Trigonal HfZrMoS6 from first principles

This crystal was derived from HfTi2S6 (P-31m) by replacing Ti by Zr, then replacing 50% of the Zr by Mo in an ordered pattern, then rearranging the Mo and Hf atoms into a pattern of space group P-31m.

How was it computed?
We optimised the atoms and lattice with plane-wave r2SCAN+D3(BJ) in VASP, keeping the symmetry.

Computing times, on virtual CPUs of a shared Intel Xeon server
Method | k-points | One run
r2SCAN+D3(BJ) (VASP) | 6×6×3 | not given
r2SCAN+D3(BJ) (GPAW) | 6×6×3 | 33 min on 8 CPUs
TPSS (VASP) | 6×6×3 | not given
MN15-L (VASP) | 6×6×3 | not given
HSE06+D3(BJ) (VASP) | 3×3×2 | not given
PBEsol+DMFT (w2dynamics) | 6×6×4 | not given
One run is the wall time to compute the 18-atom cell from scratch, at fixed geometry with those k-points, plus any analysis of its bands, orbitals and charges, which differs between methods. DMFT's k-points and times are for primitive cells, which can have fewer atoms, and one run covers its bands and all the iterations of its loop.

A machine-learned potential finds that this structure, once disturbed, distorts and gains at least 27 meV per atom. The formation energy's elemental references include the S8 molecule. The density of states is a broadened average over interpolated bands, and can be 20% or more from the value at the Fermi level itself.

Where are the atoms?
Trigonal, P-31m (No. 162), with a = 6.086 Å, c = 11.633 Å
S 6k (0, 0.3458, 0.1240), 6k (0, 0.3365, 0.6281)
Mo 2c (1/3, 2/3, 0)
Hf 2d (1/3, 2/3, 1/2)
Zr 1a (0, 0, 0), 1b (0, 0, 1/2)

What is known of its stability?
In r2SCAN+D3(BJ) another ordering, of space group P-31c, lies 17 meV/atom lower.

What does the calculation predict?
Formation energy (eV/atom): r2SCAN+D3(BJ) gives −1.426
Volume per atom (Å³): r2SCAN+D3(BJ) gives 20.73
Density of states within 0.4 eV of E_F (states/eV per atom): r2SCAN+D3(BJ) gives 0.38

It has no band gap in r2SCAN+D3(BJ), and the states at the Fermi level are mainly Mo d. Dynamical mean-field theory (PBEsol+DMFT in w2dynamics; U = 3.2 eV and J = 0.53 eV on Mo d; a static U of 3 eV on S p) describes the paramagnet at 600 K. Such results depend on U and J, and some true Mott insulators stay metals. The paramagnet is a metal whose quasiparticles are damped, so its mass enhancement is rough. It has a mass enhancement of 1.5 and unscreened d moments of up to 0.7 μB.